YTa3N6 (P21/m)

The starting structure is a calculated one from the Alexandria database (agm005984399).

r2SCAN: meta-GGA DFT (our DFT code), gave the structure
PBEsol: plane-wave DFT (our DFT code), relaxed for itself
MACE-MPA-0: machine-learned potential, relaxed for itself
HSE06: hybrid DFT (our DFT code), relaxed for itself

Computing times, on virtual CPUs of a shared AMD EPYC server
Method | k-points | One run
r2SCAN (our DFT code) | 3×7×3 | 62 s on 1 CPU
r2SCAN (VASP) | 3×7×3 | not given
PBEsol (our DFT code) | 3×7×3 | 41 s on 1 CPU
TASK (VASP) | 3×7×3 | not given
r2SCAN+SOC (our DFT code) | 3×7×3 | 83 s on 2 CPUs
RS-DDH+SOC (our DFT code) | 2×4×2 | 3.2 min on 4 CPUs
HSE06 (our DFT code) | 2×4×2 | 91 s on 1 CPU
MACE-MPA-0 | n/a | under 1 s on 1 CPU
One run is the wall time to compute the 20-atom cell from scratch, at fixed geometry with those k-points, plus any analysis of its bands, orbitals and charges, which differs between methods. One run of RS-DDH+SOC (our DFT code) leaves out the run for its permittivity. Semilocal runs correct the energies, forces and stresses of HSE06 (our DFT code) for a coarse k-mesh, and a single run's time leaves them out.

The crystal is monoclinic, P21/m (No. 11), with a = 8.531 Å, b = 3.151 Å, c = 8.862 Å, β = 107.6°. Its sites are N 2e (0.861, 1/4, 0.050), 2e (0.613, 1/4, 0.467), 2e (0.472, 3/4, 0.095), 2e (0.307, 1/4, 0.233), 2e (0.246, 1/4, 0.727), 2e (0.074, 1/4, 0.408); Y 2e (0.076, 3/4, 0.196); Ta 2e (0.164, 3/4, 0.585), 2e (0.515, 1/4, 0.673), 2e (0.681, 3/4, 0.010). Y has 7 N at 2.40 to 2.47 Å.

Property | r2SCAN | PBEsol | MACE-MPA-0 | HSE06
Formation energy (eV/atom) | −1.381 | −1.286 | −1.211 | −1.248
Bulk modulus (GPa) | n/a | 259 | 234 | n/a
Shear modulus (GPa) | n/a | 119 | 107 | n/a

At 0 K, PBEsol finds no imaginary vibration at the zone centre.